Relaxed structures: ScInN2

One point defect at a time was put into ScInN2: N vacancy (next to 6 Sc); In vacancy; Sc-on-In antisite. The perfect cell has 32 atoms. Its lattice was held, and the atoms relaxed.

A neutral In vacancy in ScInN2 (R-3m), 32-atom cell, spin-polarized, relaxed in PBE (VASP):
{"group": "R3m", "cell": {"a": 6.544, "c": 31.787}, "sites": [["In", "3a", 0, 0, 0.6216], ["In", "9b", 0.1671, 0.3341, 0.7108], ["In", "9b", 0.1694, 0.3388, 0.959], ["N", "3a", 0, 0, 0.0007], ["N", "3a", 0, 0, 0.2468], ["N", "3a", 0, 0, 0.4999], ["N", "3a", 0, 0, 0.7534], ["N", "9b", 0.0111, 0.5056, 0.7561], ["N", "9b", 0.1667, 0.3334, 0.8342], ["N", "9b", 0.1681, 0.3362, 0.579], ["N", "9b", 0.1762, 0.3524, 0.3308], ["Sc", "3a", 0, 0, 0.1267], ["Sc", "3a", 0, 0, 0.8733], ["Sc", "9b", 0.0084, 0.5042, 0.1233], ["Sc", "9b", 0.1668, 0.3336, 0.2073]]}

A neutral Sc-on-In antisite in ScInN2 (R-3m), 32-atom cell, relaxed in PBE (VASP):
{"group": "R3m", "cell": {"a": 6.544, "c": 31.787}, "sites": [["In", "3a", 0, 0, 0.6245], ["In", "9b", 0.0001, 0.5001, 0.3768], ["In", "9b", 0.1667, 0.3335, 0.9568], ["N", "3a", 0, 0, 0.0002], ["N", "3a", 0, 0, 0.2467], ["N", "3a", 0, 0, 0.5004], ["N", "3a", 0, 0, 0.7534], ["N", "9b", 0.0034, 0.5017, 0.0004], ["N", "9b", 0.1669, 0.3338, 0.58], ["N", "9b", 0.1674, 0.3349, 0.8331], ["N", "9b", 0.1714, 0.3428, 0.086], ["Sc", "3a", 0, 0, 0.126], ["Sc", "3a", 0, 0, 0.3756], ["Sc", "3a", 0, 0, 0.8742], ["Sc", "9b", 0.0009, 0.5005, 0.1257], ["Sc", "9b", 0.1669, 0.3339, 0.2076]]}
